Relaxed structures: Fe8Co7Ni

One point defect at a time was put into Fe8Co7Ni: Co vacancy (site 2 of 4); Ni-on-Co antisite (site 3 of 4); Co vacancy (site 4 of 4). The perfect cell has 32 atoms. Its lattice was held, and the atoms relaxed.

Fe8Co7Ni (I4/mmm), spin-polarized, relaxed in r2SCAN:
{"group": "I4/mmm", "cell": {"a": 5.68, "c": 11.355}, "sites": [["Co", "2b", 0, 0, 0.5], ["Co", "4c", 0, 0.5, 0], ["Co", "4d", 0, 0.5, 0.25], ["Co", "4e", 0, 0, 0.2484], ["Fe", "16m", 0.2483, 0.2483, 0.3744], ["Ni", "2a", 0, 0, 0]]}

Fe8Co7Ni (I4/mmm), spin-polarized, relaxed in PBEsol:
{"group": "I4/mmm", "cell": {"a": 5.61, "c": 11.176}, "sites": [["Co", "2b", 0, 0, 0.5], ["Co", "4c", 0, 0.5, 0], ["Co", "4d", 0, 0.5, 0.25], ["Co", "4e", 0, 0, 0.2476], ["Fe", "16m", 0.2484, 0.2484, 0.3746], ["Ni", "2a", 0, 0, 0]]}

A neutral Co vacancy (site 2 of 4) in Fe8Co7Ni (I4/mmm), 32-atom cell, spin-polarized, relaxed in r2SCAN:
{"group": "Amm2", "cell": {"a": 8.033, "b": 8.033, "c": 11.355}, "sites": [["Co", "2a", 0, 0, 0.2484], ["Co", "2a", 0, 0, 0.4962], ["Co", "2b", 0.5, 0, 0.2513], ["Co", "2b", 0.5, 0, 0.7483], ["Co", "2b", 0.5, 0, 0.9988], ["Co", "8f", 0.2487, 0.2499, 0], ["Co", "8f", 0.2519, 0.2481, 0.25], ["Fe", "4c", 0.2395, 0, 0.6295], ["Fe", "4c", 0.2444, 0, 0.8705], ["Fe", "4c", 0.2483, 0, 0.3751], ["Fe", "4c", 0.2515, 0, 0.1249], ["Fe", "4d", 0, 0.2391, 0.6295], ["Fe", "4d", 0, 0.2444, 0.871], ["Fe", "4e", 0.5, 0.2476, 0.8749], ["Fe", "4e", 0.5, 0.2493, 0.1247], ["Ni", "2a", 0, 0, 0.0037], ["Ni", "2b", 0.5, 0, 0.5005]]}

A neutral Co vacancy (site 2 of 4) in Fe8Co7Ni (I4/mmm), 32-atom cell, spin-polarized, relaxed in PBEsol:
{"group": "Amm2", "cell": {"a": 7.934, "b": 7.934, "c": 11.176}, "sites": [["Co", "2a", 0, 0, 0.248], ["Co", "2a", 0, 0, 0.4939], ["Co", "2b", 0.5, 0, 0.252], ["Co", "2b", 0.5, 0, 0.7474], ["Co", "2b", 0.5, 0, 0.9975], ["Co", "8f", 0.2482, 0.2498, 0.9999], ["Co", "8f", 0.2531, 0.2468, 0.2498], ["Fe", "4c", 0.2384, 0, 0.6298], ["Fe", "4c", 0.2409, 0, 0.8694], ["Fe", "4c", 0.2488, 0, 0.3755], ["Fe", "4c", 0.2523, 0, 0.1246], ["Fe", "4d", 0, 0.2362, 0.6305], ["Fe", "4d", 0, 0.24, 0.87], ["Fe", "4e", 0.5, 0.2475, 0.8751], ["Fe", "4e", 0.5, 0.2491, 0.1243], ["Ni", "2a", 0, 0, 0.0087], ["Ni", "2b", 0.5, 0, 0.5029]]}

A neutral Ni-on-Co antisite (site 3 of 4) in Fe8Co7Ni (I4/mmm), 32-atom cell, spin-polarized, relaxed in r2SCAN:
{"group": "C2/m", "cell": {"a": 8.033, "b": 11.355, "c": 8.033, "beta": 90.0}, "sites": [["Co", "2a", 0, 0, 0], ["Co", "2c", 0, 0, 0.5], ["Co", "2d", 0, 0.5, 0.5], ["Co", "4g", 0, 0.2514, 0], ["Co", "4h", 0, 0.2502, 0.5], ["Co", "4i", 0.2475, 0.5, 0.2482], ["Co", "8j", 0.2483, 0.2486, 0.2499], ["Fe", "8j", 0.001, 0.3747, 0.749], ["Fe", "8j", 0.0037, 0.1258, 0.7501], ["Fe", "8j", 0.2488, 0.1255, 0.9998], ["Fe", "8j", 0.2499, 0.1255, 0.5024], ["Ni", "2b", 0, 0.5, 0], ["Ni", "4i", 0.2446, 0, 0.2535]]}

A neutral Ni-on-Co antisite (site 3 of 4) in Fe8Co7Ni (I4/mmm), 32-atom cell, spin-polarized, relaxed in PBEsol:
{"group": "C2/m", "cell": {"a": 7.934, "b": 11.176, "c": 7.934, "beta": 90.0}, "sites": [["Co", "2a", 0, 0, 0], ["Co", "2c", 0, 0, 0.5], ["Co", "2d", 0, 0.5, 0.5], ["Co", "4g", 0, 0.2518, 0], ["Co", "4h", 0, 0.2499, 0.5], ["Co", "4i", 0.2461, 0.5, 0.2478], ["Co", "8j", 0.2464, 0.2481, 0.25], ["Fe", "8j", 0.0033, 0.3754, 0.7491], ["Fe", "8j", 0.0059, 0.1264, 0.7504], ["Fe", "8j", 0.249, 0.1253, 0.0004], ["Fe", "8j", 0.2497, 0.3744, 0.4974], ["Ni", "2b", 0, 0.5, 0], ["Ni", "4i", 0.2394, 0, 0.2543]]}

A neutral Co vacancy (site 4 of 4) in Fe8Co7Ni (I4/mmm), 32-atom cell, spin-polarized, relaxed in r2SCAN:
{"group": "Cmmm", "cell": {"a": 8.033, "b": 11.355, "c": 8.033}, "sites": [["Co", "2d", 0, 0, 0.5], ["Co", "4i", 0, 0.2446, 0], ["Co", "4j", 0, 0.2531, 0.5], ["Co", "8m", 0.25, 0.25, 0.2489], ["Co", "8o", 0.248, 0, 0.2519], ["Fe", "8n", 0, 0.1266, 0.2521], ["Fe", "8n", 0, 0.378, 0.2393], ["Fe", "8p", 0.2393, 0.3777, 0], ["Fe", "8q", 0.2486, 0.1264, 0.5], ["Ni", "2a", 0, 0, 0], ["Ni", "2c", 0, 0.5, 0.5]]}

A neutral Co vacancy (site 4 of 4) in Fe8Co7Ni (I4/mmm), 32-atom cell, spin-polarized, relaxed in PBEsol:
{"group": "Cmmm", "cell": {"a": 7.934, "b": 11.176, "c": 7.934}, "sites": [["Co", "2d", 0, 0, 0.5], ["Co", "4i", 0, 0.2412, 0], ["Co", "4j", 0, 0.2553, 0.5], ["Co", "8m", 0.25, 0.25, 0.2484], ["Co", "8o", 0.2469, 0, 0.2529], ["Fe", "8n", 0, 0.1266, 0.2524], ["Fe", "8n", 0, 0.3791, 0.2376], ["Fe", "8p", 0.2369, 0.3789, 0], ["Fe", "8q", 0.2484, 0.1264, 0.5], ["Ni", "2a", 0, 0, 0], ["Ni", "2c", 0, 0.5, 0.5]]}
